Relaxed structures from a DFT study of interstitial P in AlN (P63mc)

They can include metastable forms and reference structures, such as a clean host or a free molecule. Learned potentials proposed many of the starting structures, and made any amorphous part.

A periodic cell (Al78N78P, charge +3), relaxed in r2SCAN:
157
Lattice="10.8748 2.6908 4.9791 6.2141 5.3816 -9.9581 -1.5535 8.0724 9.9581" pbc="T T T"
Al 7.773 6.332 -7.469
N 4.652 6.323 -5.576
N 7.77 6.318 -5.555
N 10.877 6.323 -5.574
Al 4.505 4.563 -5.069
Al 6.2 7.205 -4.961
Al 9.332 7.212 -4.959
Al 12.442 7.205 -4.949
Al 6.075 3.538 -3.314
N 4.578 4.525 -3.16
N 6.215 7.173 -3.063
N 9.309 7.177 -3.064
N 12.414 7.187 -3.064
N 13.972 9.887 -3.054
N 7.764 4.446 -2.966
N 15.526 7.18 -3.009
N 7.761 9.871 -3.05
N 10.868 9.882 -3.044
Al 3.081 3.578 -2.498
Al 4.653 6.291 -2.492
Al 10.868 6.294 -2.488
Al 13.946 6.264 -2.501
Al 6.21 8.984 -2.465
Al 9.318 8.989 -2.466
Al 12.425 8.983 -2.474
Al 15.527 9.007 -2.488
Al 7.763 6.338 -2.437
N 1.559 0.895 -0.556
N 3.16 3.588 -0.604
N 4.687 6.271 -0.6
N 7.763 6.341 -0.551
N 10.834 6.271 -0.595
N 13.921 6.256 -0.611
N 6.214 8.994 -0.555
N 9.318 8.989 -0.567
N 12.427 8.966 -0.576
N 10.868 11.667 -0.558
N 13.986 11.667 -0.574
N 6.433 3.627 -0.513
N 4.664 11.671 -0.522
N 7.758 11.678 -0.535
Al 3.116 1.803 0.006
Al 1.581 4.48 0.005
Al 4.685 4.502 -0.018
Al 10.84 4.498 -0.012
Al 3.117 7.159 0.001
Al 6.194 7.215 0.02
Al 9.328 7.219 0.024
Al 12.389 7.174 0.003
Al 4.659 9.873 0.032
Al 7.773 9.881 0.027
Al 10.881 9.872 0.004
Al 13.965 9.888 0.013
Al 12.435 12.521 0.031
Al 9.324 12.559 0.026
Al 6.213 12.567 0.06
Al 7.766 4.74 0.332
N 0.006 1.805 1.925
N 3.115 1.805 1.903
N 1.57 4.479 1.904
N 4.697 4.474 1.878
N 10.842 4.469 1.887
N 3.116 7.152 1.895
N 6.218 7.163 1.91
N 9.319 7.167 1.913
N 12.409 7.164 1.899
N 7.78 9.87 1.949
N 10.891 9.866 1.895
N 13.983 9.874 1.91
N 9.331 12.567 1.949
N 12.445 12.563 1.926
N 15.536 12.57 1.925
N 4.648 9.87 1.952
N 6.217 12.549 2.048
N 7.772 4.534 2.111
Al 3.123 3.602 2.496
Al 1.559 6.269 2.495
Al 4.663 6.27 2.507
Al 10.869 6.268 2.505
Al 3.077 8.937 2.469
Al 6.211 8.95 2.463
Al 9.363 8.958 2.475
Al 12.435 8.961 2.489
Al 4.622 11.646 2.51
Al 7.81 11.646 2.505
Al 10.909 11.647 2.481
Al 13.993 11.659 2.514
Al 12.435 14.343 2.54
Al 9.32 14.378 2.501
Al 6.204 3.591 2.572
Al 9.335 3.584 2.585
Al 7.771 6.349 2.609
N 6.205 8.925 4.342
N -0.001 3.601 4.415
N 3.11 3.606 4.401
N 6.207 3.603 4.441
N 1.528 6.275 4.398
N 4.652 6.279 4.408
N 10.902 6.264 4.4
N 3.036 8.929 4.354
N 9.379 8.935 4.355
N 12.451 8.956 4.385
N 10.921 11.643 4.368
N 14.005 11.653 4.415
N 12.432 14.355 4.433
N 9.328 3.589 4.462
N 7.777 6.313 4.471
N 4.62 11.649 4.567
N 7.803 11.647 4.566
Al 6.212 12.608 4.725
Al 4.62 9.708 4.876
Al 7.793 9.703 4.876
Al 9.467 12.634 4.898
Al 1.549 4.493 5.004
Al 4.655 4.496 5.022
Al 7.766 4.502 5.017
Al 10.886 4.49 5.015
Al 3.076 7.148 4.997
Al 6.199 7.159 5.034
Al 9.364 7.164 5.017
Al 1.506 9.849 4.975
Al 10.906 9.851 4.975
Al 12.456 12.548 4.986
Al 13.981 15.255 5.033
Al 7.895 11.606 6.645
N 4.596 9.787 6.756
N 7.821 9.783 6.754
N 9.388 12.597 6.804
N -0.011 7.174 6.905
N 3.085 7.166 6.901
N 6.202 7.22 6.921
N 9.344 7.172 6.907
N 1.528 9.86 6.878
N 10.882 9.862 6.875
N 12.423 12.548 6.876
Al 1.541 6.28 7.503
Al 4.656 6.3 7.497
Al 7.763 6.306 7.482
Al 10.891 6.289 7.495
Al -0.019 8.962 7.486
Al 3.074 8.953 7.468
Al 6.209 9.043 7.495
Al 9.345 8.956 7.475
Al 10.884 11.644 7.465
P 6.212 11.344 8.444
N 6.214 8.929 9.434
N 3.125 8.985 9.381
N 9.297 8.989 9.379
N 10.808 11.654 9.361
N 7.542 11.697 9.45
Al 9.318 7.182 9.979
Al 4.667 9.796 10.044
Al 10.859 9.864 9.981
Al 7.765 9.79 10.057
N 4.673 9.88 11.903
N 7.77 9.876 11.921
Al 9.33 8.969 12.505

A periodic cell (Al32N32P, charge +3), relaxed in r2SCAN:
65
Lattice="7.7677 2.6908 -4.9791 -1.5535 8.0724 -4.9791 7.7677 2.6908 4.9791" pbc="T T T"
N 4.668 9.853 -8.038
N 7.759 9.898 -8.047
Al 3.125 8.953 -7.457
Al 6.22 8.961 -7.452
N 4.697 6.267 -5.551
N 6.239 8.937 -5.552
N 3.129 8.956 -5.549
N 9.317 8.984 -5.543
N 10.888 11.648 -5.545
N 7.926 6.183 -5.303
Al 4.66 4.489 -4.963
Al 7.76 9.861 -4.964
Al 10.874 9.883 -4.951
Al -0.016 7.158 -4.941
Al 3.144 7.175 -4.943
Al 6.213 7.171 -4.947
Al 4.68 9.831 -4.942
Al 12.409 12.543 -4.949
Al 7.588 4.376 -4.692
Al 9.324 7.378 -4.69
N 1.574 4.587 -3.186
N 4.662 4.483 -3.062
N 3.12 7.18 -3.057
N 12.397 7.16 -3.066
N 4.66 9.846 -3.056
N 7.768 9.86 -3.064
N 10.887 9.859 -3.06
N 13.968 9.87 -3.089
N 10.882 4.477 -2.982
N 6.229 7.163 -3.047
N 7.731 4.463 -2.881
N 9.319 7.211 -2.879
Al 3.089 3.595 -2.711
Al 1.559 6.309 -2.483
Al 4.655 6.273 -2.477
Al 6.215 8.972 -2.478
Al 12.435 8.963 -2.473
Al 6.145 3.531 -2.42
Al 9.329 3.571 -2.407
Al 7.743 6.288 -2.378
Al 10.891 6.274 -2.408
Al 3.142 8.945 -2.434
Al 9.333 9.051 -2.419
P 1.423 2.761 -1.154
N 6.123 3.534 -0.567
N 4.628 6.255 -0.581
N 13.962 6.267 -0.565
N 6.213 9.005 -0.582
N 9.32 9.068 -0.566
N 1.511 1.11 -0.542
N 2.898 3.511 -0.541
N 9.32 3.574 -0.537
N 7.744 6.289 -0.451
N 10.883 6.281 -0.536
Al 7.709 4.413 -0.091
Al 9.351 7.257 -0.089
Al 4.663 4.501 0.039
Al 10.896 4.468 -0.02
Al 6.138 7.216 -0.014
Al 3.244 1.71 0.178
N 7.689 4.412 1.791
N 10.914 4.458 1.867
Al 7.792 6.262 1.898
Al 9.302 3.593 2.27
Al 6.192 3.562 2.495

A periodic cell (Al32N32P, charge +5), relaxed in r2SCAN:
65
Lattice="7.7677 2.6908 -4.9791 -1.5535 8.0724 -4.9791 7.7677 2.6908 4.9791" pbc="T T T"
N 7.729 9.831 -8.092
N 4.67 9.856 -8.083
Al 6.201 8.923 -7.467
N 4.654 6.224 -5.575
N 3.203 8.867 -5.64
N 6.237 8.911 -5.569
N 9.277 9.092 -5.636
N 10.842 11.703 -5.584
N 7.765 6.045 -5.509
Al 9.283 7.38 -5.228
P 7.657 4.412 -5.063
Al 3.11 7.112 -4.989
Al 6.132 7.151 -4.954
Al 4.69 9.828 -4.988
Al 7.718 9.873 -4.954
Al 10.864 9.89 -4.999
Al 12.424 12.496 -4.976
Al 4.625 4.506 -4.909
Al 9.45 5.443 -3.993
N 7.823 4.517 -3.328
N 10.778 4.503 -3.151
N 9.294 7.082 -3.159
N 3.076 7.182 -3.104
N 6.15 7.167 -3.084
N 12.433 7.155 -3.06
N 7.736 9.838 -3.058
N 10.855 9.813 -3.113
N 13.964 9.834 -3.065
N 4.621 9.863 -3.09
N 1.514 4.472 -3.002
N 4.638 4.464 -3.039
Al 1.533 6.307 -2.551
Al 10.918 11.588 -2.553
Al 6.137 3.525 -2.475
Al 3.074 3.565 -2.501
Al 4.604 6.274 -2.467
Al 3.087 8.961 -2.514
Al 6.16 8.956 -2.494
Al 9.305 8.966 -2.506
Al 12.414 8.953 -2.494
Al 9.341 3.431 -2.409
Al 7.638 6.372 -2.414
Al 10.98 6.331 -2.332
N 6.188 3.561 -0.609
N 9.281 3.595 -0.575
N 4.61 6.243 -0.583
N 7.738 6.261 -0.582
N 14.086 6.333 -0.558
N 6.174 8.937 -0.607
N 9.286 8.955 -0.604
N 1.357 0.994 -0.539
N 2.97 3.508 -0.511
N 10.868 6.27 -0.501
Al 3.259 1.654 -0.312
Al 4.633 4.468 0.022
Al 7.722 4.474 -0.007
Al 6.157 7.148 0.014
Al 9.281 7.17 0.042
Al 7.704 9.78 0.001
Al 10.849 4.465 0.055
N 7.743 4.46 1.874
N 10.858 4.438 2.003
Al 6.212 3.568 2.404
Al 9.26 3.558 2.409
Al 7.724 6.226 2.415

A periodic cell (Al32N32P, charge +5), relaxed in r2SCAN:
65
Lattice="7.7677 2.6908 -4.9791 -1.5535 8.0724 -4.9791 7.7677 2.6908 4.9791" pbc="T T T"
N 4.639 9.847 -8.086
N 7.787 9.879 -8.08
Al 3.073 9.009 -7.478
Al 6.23 9.078 -7.44
N 3.089 9.024 -5.592
N 9.32 8.987 -5.601
N 6.185 9.053 -5.565
N 10.861 11.655 -5.602
N 7.781 6.274 -5.539
Al 6.249 7.24 -5.389
N 4.634 6.262 -5.151
Al 2.962 7.256 -5.147
Al 7.771 4.477 -4.991
Al -0.029 7.219 -4.997
Al 9.315 7.215 -5.004
Al 4.628 9.907 -5.001
Al 7.768 9.889 -4.971
Al 10.811 9.905 -4.974
Al 12.391 12.548 -4.999
P 4.601 6.287 -3.463
N 3.211 7.112 -3.167
N 10.864 4.444 -3.104
N 1.547 4.49 -3.108
N 7.741 4.495 -3.078
N 9.315 7.211 -3.117
N 7.718 9.845 -3.083
N 4.643 9.872 -3.113
N 6.004 7.036 -2.951
Al 12.399 9.018 -3.04
N 10.802 9.905 -3.029
N 4.689 4.771 -2.821
N 12.397 7.147 -2.791
N 14.015 9.915 -2.849
Al 6.225 3.518 -2.65
Al 7.832 6.296 -2.658
Al 0.066 3.557 -2.454
Al 3.087 3.637 -2.451
Al 9.323 3.573 -2.481
Al 10.741 6.187 -2.488
Al 1.543 6.264 -2.505
Al 3.112 8.981 -2.505
Al 6.164 8.977 -2.474
Al 9.264 8.982 -2.495
Al 5.81 5.606 -1.395
N 7.576 6.268 -0.676
Al 12.382 7.132 -0.7
N 1.533 0.907 -0.617
N 9.312 3.598 -0.591
N 6.131 3.743 -0.646
N 10.778 6.259 -0.615
N 13.989 6.271 -0.577
N 6.189 8.995 -0.579
N 9.257 8.955 -0.609
N 3.076 3.589 -0.549
N 4.72 6.24 -0.052
Al 3.057 1.785 -0.018
Al 7.806 4.462 0.025
Al 10.863 4.486 0.009
Al 9.274 7.179 -0.021
Al 6.294 7.374 0.242
Al 4.534 4.319 0.263
N 7.77 4.497 1.886
N 10.882 4.554 1.899
Al 6.316 3.535 2.508
Al 9.338 3.592 2.474

A periodic cell (Al32N32P, charge +2, atomic moments summing to 0.6 μB), relaxed in r2SCAN:
65
Lattice="7.7677 2.6908 -4.9791 -1.5535 8.0724 -4.9791 7.7677 2.6908 4.9791" pbc="T T T"
N 4.656 9.851 -8.074
N 7.786 9.873 -8.043
Al 6.225 9.027 -7.497
Al 3.141 8.976 -7.444
N 4.598 6.239 -5.638
N 6.227 9.078 -5.629
N 10.887 11.652 -5.567
N 3.156 8.981 -5.543
N 9.334 8.961 -5.491
N 7.72 6.251 -5.348
Al 6.019 7.322 -5.213
Al 7.833 4.278 -5.103
Al 4.712 4.482 -4.974
Al 7.783 9.885 -4.963
Al 10.896 9.886 -4.964
Al 12.425 12.536 -4.988
Al 0.04 7.148 -4.947
Al 3.137 7.201 -4.927
Al 9.381 7.19 -4.926
Al 4.684 9.909 -4.947
Al 7.137 5.994 -3.481
N 5.843 7.272 -3.367
N 7.744 4.317 -3.202
N 4.709 4.51 -3.055
N 10.885 4.494 -3.051
N 12.479 7.173 -3.084
N 4.677 9.882 -3.064
N 7.787 9.863 -3.074
N 10.91 9.899 -3.082
N 3.029 7.18 -3.038
N 14.017 9.867 -2.984
N 1.597 4.49 -2.897
N 9.501 7.215 -2.924
Al 6.218 3.524 -2.461
Al 9.337 3.597 -2.479
Al 4.554 6.305 -2.464
Al 6.224 8.93 -2.505
Al 12.414 8.946 -2.515
Al 3.123 8.973 -2.477
Al 0.028 3.585 -2.399
Al 3.167 3.57 -2.41
Al 11.017 6.238 -2.403
Al 1.531 6.305 -2.4
Al 9.384 9.098 -2.434
P 8.143 7.019 -1.894
N 1.652 0.846 -0.613
N 6.266 3.635 -0.573
N 9.353 3.607 -0.575
N 13.988 6.245 -0.621
N 4.715 6.298 -0.566
N 6.238 8.953 -0.57
N 3.14 3.586 -0.522
N 10.936 6.272 -0.514
N 9.371 8.959 -0.528
N 7.973 6.348 -0.374
Al 3.155 1.785 0.039
Al 4.703 4.498 0.019
Al 10.916 4.476 0.035
Al 7.832 4.468 0.053
Al 6.215 7.21 0.102
Al 9.535 7.24 0.243
N 10.913 4.494 1.931
N 7.81 4.507 1.964
Al 6.241 3.579 2.478
Al 9.377 3.579 2.483

A periodic cell (Al32N32P, atomic moments summing to 0.6 μB), relaxed in r2SCAN:
65
Lattice="7.7677 2.6908 -4.9791 -1.5535 8.0724 -4.9791 7.7677 2.6908 4.9791" pbc="T T T"
N 4.702 9.871 -8.036
Al 6.268 8.996 -7.456
Al 3.197 8.928 -7.415
N 4.658 6.258 -5.566
N 7.737 6.289 -5.581
N 3.191 8.905 -5.557
N 9.338 8.873 -5.575
N 10.948 11.661 -5.577
N 6.252 8.967 -5.534
Al 7.709 4.494 -5.087
Al 4.648 4.486 -4.97
Al 9.302 7.109 -4.957
Al 6.184 7.153 -4.966
Al 4.68 9.874 -4.959
Al 10.828 9.872 -4.977
Al 12.458 12.571 -4.956
Al 3.127 7.143 -4.938
Al 7.843 9.596 -4.764
N 8.244 11.362 -4.675
N 0.032 7.05 -3.251
Al 9.37 3.536 -3.207
N 7.698 4.504 -3.21
N 1.548 4.445 -3.078
N 4.65 4.494 -3.081
N 6.181 7.145 -3.077
N 9.318 7.103 -3.058
N 10.864 9.848 -3.078
N 4.673 9.856 -3.076
N 3.101 7.155 -3.046
N 12.385 7.163 -3.045
N 13.953 9.875 -3.042
N 7.772 9.685 -2.868
Al -0.015 3.605 -2.475
Al 6.203 3.594 -2.488
Al 1.542 6.246 -2.502
Al 10.859 6.184 -2.477
Al 4.648 6.262 -2.462
Al 7.737 6.252 -2.484
Al 3.11 8.96 -2.505
Al 12.414 8.954 -2.475
Al 3.116 3.632 -2.446
Al 6.161 8.906 -2.445
Al 9.381 8.876 -2.432
P 8.982 3.76 -1.05
N 3.06 3.598 -0.587
N 6.027 3.588 -0.575
N 10.876 6.212 -0.555
N 4.621 6.276 -0.561
N 13.939 6.262 -0.605
N 7.651 6.405 -0.572
N 9.4 8.895 -0.574
N 6.163 8.969 -0.586
N 1.559 0.871 -0.5
Al 3.193 1.794 -0.164
Al 7.792 9.759 -0.164
Al 4.537 4.496 0.046
Al 9.304 7.119 0.017
Al 6.118 7.241 0.048
Al 7.371 4.688 0.099
Al 11.126 4.519 0.213
N 3.211 1.794 1.728
N 7.711 4.496 1.938
N 11.014 4.538 2.11
Al 9.369 3.537 2.231
Al 6.171 3.56 2.5

A periodic cell (Al32N32P, charge +5), relaxed in HSE06:
65
Lattice="7.7677 2.6908 -4.9791 -1.5535 8.0724 -4.9791 7.7677 2.6908 4.9791" pbc="T T T"
N 4.664 9.872 -8.075
N 7.75 9.827 -8.005
Al 6.186 8.933 -7.445
N 4.662 6.261 -5.566
N 3.111 8.92 -5.609
N 6.206 8.874 -5.556
N 9.3 8.974 -5.598
N 10.883 11.695 -5.612
N 7.803 5.987 -5.295
Al 9.347 7.236 -5.109
Al 4.695 4.52 -4.967
Al 3.102 7.155 -4.992
Al 4.655 9.798 -4.997
Al 10.851 9.882 -4.995
Al 12.447 12.572 -4.98
Al 6.185 7.1 -4.914
Al -0.054 7.184 -4.928
Al 7.731 9.702 -4.946
Al 8.905 5.128 -3.866
N 1.59 4.48 -3.078
N 4.68 4.476 -3.089
N 10.694 4.493 -3.127
N 9.235 7.02 -3.119
N 3.069 7.174 -3.101
N 12.377 7.183 -3.105
N 4.605 9.837 -3.115
N 7.731 9.794 -3.074
N 10.838 9.834 -3.104
N 13.912 9.865 -3.083
N 6.171 7.184 -3.015
Al 6.161 3.546 -2.465
Al 3.126 3.579 -2.5
N 7.843 4.524 -2.494
Al 1.557 6.258 -2.512
Al 4.61 6.273 -2.49
Al 10.894 6.3 -2.461
Al 3.076 8.943 -2.528
Al 6.151 8.983 -2.474
Al 9.302 8.968 -2.494
Al 12.392 8.964 -2.479
Al 10.892 11.62 -2.522
Al 9.42 3.38 -2.208
Al 7.637 6.464 -2.211
P -0.025 1.776 -0.963
N 14.094 6.349 -0.683
N 3.074 3.559 -0.593
N 4.611 6.27 -0.607
N 10.916 6.298 -0.598
N 6.198 9.004 -0.591
N 9.276 9 -0.605
N 6.155 3.536 -0.531
Al 7.725 4.462 -0.542
N 1.325 1.063 -0.325
N 9.342 3.543 -0.281
N 7.744 6.321 -0.288
Al 3.188 1.763 -0.145
Al 4.621 4.496 -0.012
Al 10.982 4.547 0.023
Al 6.051 7.251 0.021
Al 9.425 7.252 0.016
Al 9.359 3.541 1.838
Al 7.746 6.321 1.821
N 10.91 4.491 1.908
Al 6.085 3.523 2.326
N 7.78 4.486 2.33

A periodic cell (Al32N32P, charge +4, net moment 1 μB), relaxed in HSE06:
65
Lattice="7.7677 2.6908 -4.9791 -1.5535 8.0724 -4.9791 7.7677 2.6908 4.9791" pbc="T T T"
N 4.649 9.896 -7.991
N 7.671 10.12 -7.833
Al 3.089 8.97 -7.396
Al 6.136 8.968 -7.341
Al 7.709 4.578 -5.834
N 4.657 6.304 -5.562
N 7.763 6.367 -5.631
N 3.053 8.983 -5.514
N 6.193 8.974 -5.468
N 9.303 9.006 -5.541
N 10.899 11.69 -5.525
Al 6.195 7.149 -4.958
Al 3.109 7.189 -4.954
Al 9.315 7.18 -4.978
Al 10.891 9.899 -4.965
Al 4.671 4.536 -4.946
Al 7.756 9.761 -4.881
Al 4.61 9.865 -4.947
Al 12.455 12.581 -4.95
P 8.373 3.069 -3.854
N 1.564 4.58 -3.085
N 6.225 7.112 -3.077
N 9.314 7.14 -3.088
N 3.1 7.204 -3.055
N 12.394 7.226 -3.071
N 4.63 9.86 -3.083
N 10.9 9.907 -3.082
N 13.968 9.956 -3.095
N 4.671 4.495 -3.045
N 7.906 4.312 -2.857
N 10.889 4.515 -2.933
N 7.775 9.851 -2.875
Al -0.002 3.79 -2.544
Al 1.571 6.344 -2.475
Al 4.645 6.275 -2.465
Al 7.782 6.28 -2.479
Al 6.099 8.888 -2.55
Al 9.468 8.899 -2.544
Al 12.441 9.008 -2.476
Al 3.098 3.647 -2.431
Al 6.126 3.58 -2.36
Al 10.887 6.327 -2.439
Al 3.125 8.969 -2.435
Al 9.537 3.746 -1.952
Al 7.802 9.809 -0.856
N 6.191 8.971 -0.654
N 9.377 8.96 -0.65
N 4.651 6.298 -0.578
N 7.767 6.281 -0.565
N 10.884 6.319 -0.55
N 13.949 6.288 -0.625
N 3.077 3.578 -0.546
N 6.179 3.607 -0.487
N 1.443 0.86 -0.238
N 9.332 3.622 -0.129
Al 4.602 4.528 0.029
Al 6.191 7.21 -0.011
Al 9.331 7.209 0.006
Al 3.126 1.834 0.134
Al 7.639 4.566 0.102
Al 11.055 4.615 0.129
Al 9.361 3.639 1.877
N 10.917 4.553 1.987
N 7.735 4.54 2.11
Al 6.074 3.538 2.45

A periodic cell (Al32N32P, charge +3), relaxed in HSE06:
65
Lattice="7.7677 2.6908 -4.9791 -1.5535 8.0724 -4.9791 7.7677 2.6908 4.9791" pbc="T T T"
N 4.615 9.821 -8.197
N 7.803 9.823 -8.162
Al 6.197 9.101 -7.402
Al 7.768 4.531 -5.618
N 4.658 6.295 -5.592
N 3.173 8.99 -5.612
N 9.295 8.972 -5.563
N 10.77 11.622 -5.606
N 7.787 6.332 -5.512
N 6.22 8.899 -5.454
Al 12.377 12.404 -5.085
Al 3.118 7.192 -4.993
Al 10.85 9.841 -4.981
Al 6.203 7.125 -4.91
Al 9.351 7.187 -4.949
Al 4.685 9.795 -4.876
Al 7.766 9.781 -4.874
Al 6.14 3.573 -3.366
Al 9.391 3.575 -3.361
N 4.606 4.512 -3.164
N 10.924 4.518 -3.176
N 1.566 4.501 -3.061
N 9.302 7.14 -3.063
N 3.117 7.171 -3.099
N 12.437 7.18 -3.068
N 10.868 9.857 -3.095
N 6.227 7.112 -3.03
N 4.642 9.84 -2.996
N 7.78 9.835 -2.996
N 13.966 9.944 -3.04
N 7.767 4.406 -2.769
Al 3.112 3.6 -2.506
Al 1.57 6.303 -2.491
Al 4.654 6.269 -2.477
Al 10.854 6.27 -2.515
Al 3.061 8.928 -2.501
Al 6.212 8.909 -2.496
Al 9.364 8.929 -2.488
Al 12.433 9.008 -2.497
Al 10.89 11.649 -2.535
Al -0.013 3.811 -2.394
Al 7.769 6.292 -2.373
P 7.755 3.311 -1.431
N 3.166 3.637 -0.617
N 10.818 6.239 -0.624
N 4.664 6.281 -0.578
N 6.197 8.938 -0.634
N 9.37 8.95 -0.615
N 7.758 6.314 -0.457
N 1.597 0.887 -0.422
N 6.444 3.635 -0.359
N 9.077 3.616 -0.371
N 13.937 6.267 -0.426
Al 3.256 1.879 -0.087
Al 12.273 7.242 -0.081
Al 7.777 9.711 -0.08
Al 4.707 4.519 -0.005
Al 10.816 4.475 -0.018
Al 9.332 7.199 0.029
Al 6.181 7.203 0.05
Al 7.769 4.724 0.476
N 10.852 4.477 1.903
N 7.762 4.513 2.325
Al 6.108 3.525 2.546
Al 9.42 3.514 2.55

A periodic cell (Al32N32P, charge +2, net moment 1 μB), relaxed in HSE06:
65
Lattice="7.7677 2.6908 -4.9791 -1.5535 8.0724 -4.9791 7.7677 2.6908 4.9791" pbc="T T T"
N 4.661 9.866 -8.05
N 7.731 9.921 -8.109
Al 6.211 8.982 -7.479
Al 9.057 7.355 -6.012
N 7.577 6.243 -5.833
N 9.311 9.108 -5.725
N 4.655 6.264 -5.561
N 3.134 8.96 -5.576
N 6.231 8.971 -5.576
N 10.905 11.658 -5.542
Al 7.807 4.524 -4.975
Al 3.145 7.179 -4.998
Al 6.193 7.179 -5.002
Al 4.678 9.861 -4.971
Al 7.769 9.881 -4.988
Al 10.877 9.859 -4.988
Al 12.45 12.565 -4.963
Al 4.734 4.501 -4.914
P 9.549 6.239 -4.206
N 3.184 7.214 -3.121
N 6.27 7.155 -3.083
N 7.82 9.824 -3.09
N 10.871 9.842 -3.084
N 4.702 9.859 -3.078
N 13.91 9.904 -3.143
N 4.681 4.489 -3.028
N 7.747 4.494 -3.027
N 10.945 4.477 -3.012
N 12.48 7.161 -3.03
N 1.531 4.521 -2.937
N 9.492 7.094 -2.797
Al 3.171 3.548 -2.561
Al 1.574 6.498 -2.649
Al 6.217 3.563 -2.463
Al 9.322 3.609 -2.468
Al 4.686 6.28 -2.484
Al 3.193 8.963 -2.452
Al 6.247 8.96 -2.51
Al 12.426 8.968 -2.474
Al 10.904 11.639 -2.491
Al 9.359 8.99 -2.439
Al 7.709 6.232 -2.346
Al 11.102 6.205 -2.229
N 1.569 0.881 -0.609
N 6.2 3.577 -0.576
N 9.339 3.599 -0.583
N 4.655 6.27 -0.597
N 14.018 6.279 -0.561
N 6.214 8.973 -0.623
N 3.08 3.633 -0.506
N 7.768 6.28 -0.477
N 9.33 8.961 -0.534
N 10.924 6.264 -0.4
Al 3.137 1.679 0.026
Al 7.773 4.433 -0.014
Al 6.168 7.213 -0.022
Al 9.339 7.18 0.048
Al 7.737 9.868 -0.033
Al 10.9 4.434 0.054
Al 4.71 4.515 0.05
N 7.794 4.409 1.852
N 10.89 4.46 1.943
Al 7.601 6.183 2.267
Al 6.272 3.557 2.521
Al 9.34 3.554 2.487

A periodic cell (Al32N32P, charge +1), relaxed in HSE06:
65
Lattice="7.7677 2.6908 -4.9791 -1.5535 8.0724 -4.9791 7.7677 2.6908 4.9791" pbc="T T T"
Al 8.383 11.311 -8.423
N 4.674 9.884 -8.035
Al 6.226 8.972 -7.453
N 3.199 8.919 -5.633
N 6.226 8.991 -5.55
N 9.273 9.003 -5.553
N 4.667 6.274 -5.524
N 7.755 6.276 -5.496
N 10.82 11.683 -5.54
Al 3.119 7.157 -4.978
Al 10.843 9.873 -4.977
Al 4.65 4.494 -4.937
Al 7.72 4.502 -4.894
Al 6.2 7.192 -4.946
Al 9.292 7.197 -4.949
Al 4.671 9.87 -4.934
Al 7.73 9.873 -4.918
Al 12.401 12.571 -4.94
N 0.051 6.913 -3.249
N 3.075 7.182 -3.061
N 6.182 7.207 -3.055
N 9.294 7.197 -3.081
N 10.883 9.857 -3.096
N 1.536 4.43 -3.049
N 4.627 4.497 -3.048
N 12.374 7.172 -3.003
N 4.728 9.893 -3.043
N 7.777 9.884 -2.996
N 13.939 9.858 -3.01
N 7.576 4.566 -2.934
Al 3.092 3.614 -2.488
Al 1.57 6.193 -2.462
Al 4.652 6.282 -2.46
Al 3.215 8.982 -2.47
Al 6.206 8.969 -2.479
Al 9.361 8.961 -2.506
Al 10.926 11.618 -2.507
Al -0.033 3.608 -2.406
Al 6.111 3.574 -2.393
Al 10.79 6.184 -2.449
Al 7.731 6.378 -2.393
Al 12.402 8.951 -2.437
P 9.028 4.371 -1.908
N 3.077 3.668 -0.622
N 4.618 6.282 -0.563
N 6.126 8.935 -0.602
N 9.368 8.913 -0.627
N 6.144 3.601 -0.494
N 7.682 6.322 -0.472
N 10.886 6.267 -0.515
N 13.974 6.28 -0.515
N 1.612 0.85 -0.36
N 9.142 3.673 -0.337
Al 3.308 1.904 -0.202
Al 7.743 9.636 -0.141
Al 9.31 7.143 0.039
Al 4.596 4.511 0.084
Al 10.868 4.52 0.122
Al 6.127 7.185 0.078
Al 7.587 4.563 0.235
N 3.478 1.859 1.618
N 10.874 4.466 2.02
N 7.729 4.491 2.085
Al 6.154 3.587 2.575
Al 9.305 3.587 2.584

A periodic cell (Al32N32P, net moment 1 μB), relaxed in HSE06:
65
Lattice="7.7677 2.6908 -4.9791 -1.5535 8.0724 -4.9791 7.7677 2.6908 4.9791" pbc="T T T"
N 4.693 9.831 -8.057
N 7.674 9.833 -8.066
Al 6.164 8.919 -7.447
N 4.709 6.229 -5.694
Al 3.036 7.192 -5.707
N 3.054 9.058 -5.74
N 7.757 6.236 -5.567
N 6.152 8.931 -5.547
N 9.162 8.884 -5.359
N 10.851 11.805 -5.36
Al 10.807 9.882 -5.239
Al 4.673 4.477 -4.976
Al 7.758 4.467 -4.951
Al 6.206 7.137 -4.973
Al 4.586 9.804 -4.967
Al 9.292 7.099 -4.936
Al 7.657 9.872 -4.923
Al 12.461 12.585 -4.937
P 3.433 6.964 -3.541
N 4.754 4.322 -3.063
N 10.839 4.549 -3.089
N 6.383 7.139 -3.059
N 9.348 7.132 -3.077
N 12.436 7.13 -3.092
N 14.005 9.845 -3.089
N 7.663 9.899 -3.065
N 1.534 4.519 -3.045
N 7.784 4.451 -3.049
N 4.6 9.832 -3.044
N 10.85 9.858 -2.992
Al 9.214 8.936 -2.656
Al 10.831 11.735 -2.656
Al 12.466 8.923 -2.595
Al 3.103 3.609 -2.469
Al 9.349 3.551 -2.489
Al 10.872 6.312 -2.466
Al 6.174 8.928 -2.472
Al 6.287 3.485 -2.443
Al 5.048 6.03 -2.382
Al 7.875 6.23 -2.44
Al 1.279 6.21 -2.274
Al 3.009 9.207 -2.274
N 2.613 7.437 -2.191
N 9.196 8.935 -0.762
N 1.536 0.882 -0.556
N 6.225 3.543 -0.553
N 3.092 3.595 -0.586
N 9.31 3.569 -0.59
N 7.79 6.257 -0.55
N 10.859 6.316 -0.566
N 13.994 6.274 -0.592
N 6.181 8.943 -0.589
N 4.699 6.234 -0.548
Al 3.096 1.792 -0.018
Al 4.659 4.433 0.013
Al 7.761 4.464 0.015
Al 6.238 7.17 0.017
Al 9.319 7.236 0.012
Al 7.743 9.841 -0.015
Al 10.794 4.541 0.054
N 7.751 4.472 1.905
N 10.776 4.526 1.912
Al 6.222 3.576 2.498
Al 9.284 3.589 2.53
Al 7.764 6.243 2.502
